Relaxed structures: CeRu2Ge2

One point defect at a time was put into CeRu2Ge2: Ge vacancy; Ge-on-Ru antisite; Ce vacancy. The perfect cell has 25 atoms. Its lattice was held, and the atoms relaxed.

CeRu2Ge2 (I4/mmm), spin-polarized, relaxed in PBEsol:
{"group": "I4/mmm", "cell": {"a": 4.224, "c": 9.878}, "sites": [["Ce", "2a", 0, 0, 0], ["Ge", "4e", 0, 0, 0.3701], ["Ru", "4d", 0, 0.5, 0.25]]}

A neutral Ge-on-Ru antisite in CeRu2Ge2 (I4/mmm), 25-atom cell, spin-polarized, relaxed in PBEsol:
{"group": "I-4", "cell": {"a": 9.445, "c": 9.878}, "sites": [["Ce", "2d", 0, 0.5, 0.75], ["Ce", "8g", 0.0991, 0.7981, 0.251], ["Ge", "2b", 0, 0, 0.5], ["Ge", "4f", 0, 0.5, 0.1224], ["Ge", "8g", 0.0994, 0.8003, 0.8802], ["Ge", "8g", 0.1047, 0.7902, 0.6275], ["Ru", "2a", 0, 0, 0], ["Ru", "8g", 0.099, 0.3002, 0.0018], ["Ru", "8g", 0.0994, 0.2981, 0.4996]]}

A neutral Ge-on-Ru antisite in CeRu2Ge2 (I4/mmm), 25-atom cell, spin-polarized, relaxed in r2SCAN (doubtful):
{"group": "I-4", "cell": {"a": 9.537, "c": 9.909}, "sites": [["Ce", "2d", 0, 0.5, 0.75], ["Ce", "8g", 0.0989, 0.7987, 0.2505], ["Ge", "2b", 0, 0, 0.5], ["Ge", "4f", 0, 0.5, 0.1198], ["Ge", "8g", 0.0993, 0.8006, 0.882], ["Ge", "8g", 0.1047, 0.7907, 0.6243], ["Ru", "2a", 0, 0, 0], ["Ru", "8g", 0.099, 0.2999, 0.0014], ["Ru", "8g", 0.0999, 0.299, 0.5002]]}

A neutral Ce vacancy in CeRu2Ge2 (I4/mmm), 25-atom cell, spin-polarized, relaxed in PBEsol:
{"group": "I4/m", "cell": {"a": 9.445, "c": 9.878}, "sites": [["Ce", "8h", 0.0976, 0.3014, 0.5], ["Ge", "4e", 0, 0, 0.3711], ["Ge", "16i", 0.0983, 0.2965, 0.1309], ["Ru", "4d", 0, 0.5, 0.25], ["Ru", "16i", 0.1001, 0.7998, 0.2559]]}
